Computed properties of Hf3Pt2Se10 (C2/m)

The starting structure is that of HfSe2 (P-3m1), with 2/5 of the Hf replaced by Pt in one ordered arrangement.

We optimised the atoms and lattice with plane-wave r2SCAN+D3(BJ) in our DFT code, keeping the symmetry. For comparison we relaxed it with rVV10 (our DFT code) and the machine-learned potential PET-OMat-S+D3(BJ).

Computing times, on virtual CPUs of a shared AMD EPYC server
Method | k-points | One run
r2SCAN+D3(BJ) (our DFT code) | 7×7×2 | 1.7 min on 2 CPUs
r2SCAN+D3(BJ) (VASP) | 7×7×2 | not given
rVV10 (our DFT code) | 7×7×2 | 77 s on 2 CPUs
r2SCAN+rVV10 (our DFT code) | 7×7×2 | 55 s on 4 CPUs
HSE06+D3(BJ) (our DFT code) | 3×3×1 | 55 s on 2 CPUs
HSE06+D3(BJ) (VASP) | 3×3×1 | not given
PET-OMat-S+D3(BJ) | n/a | under 1 s on 1 CPU
One run is the wall time to compute the 15-atom cell from scratch, at fixed geometry with those k-points, plus any analysis of its bands, orbitals and charges, which differs between methods. Semilocal runs correct the energies, forces and stresses of HSE06+D3(BJ) (our DFT code) and HSE06+D3(BJ) (VASP) for a coarse k-mesh, and a single run's time leaves them out.

Property | Method and value
Formation energy (eV/atom) | r2SCAN+D3(BJ) gives −1.082, rVV10 gives −0.879, PET-OMat-S+D3(BJ) gives −0.924
Bulk modulus (GPa) | rVV10 gives 35, PET-OMat-S+D3(BJ) gives 35
Shear modulus (GPa) | rVV10 gives 18, PET-OMat-S+D3(BJ) gives 19

At 0 K, rVV10 finds no imaginary vibration at the zone centre.

{"space_group": "C2/m (No. 12)", "abc_angstrom": [13.944, 3.729, 13.973], "angles": [90, 90.98, 90], "sites": [["Se", "4i", 0.3647, 0, 0.012], ["Se", "4i", 0.7518, 0, 0.2188], ["Se", "4i", 0.022, 0, 0.1896], ["Se", "4i", 0.1797, 0, 0.4244], ["Se", "4i", 0.4198, 0, 0.3897], ["Hf", "4i", 0.3856, 0, 0.2032], ["Hf", "2a", 0, 0, 0], ["Pt", "4i", 0.2029, 0, 0.6014]]}

Hf has 6 Se at 2.64 to 2.68 Å; Pt has 6 Se at 2.49 to 2.58 Å.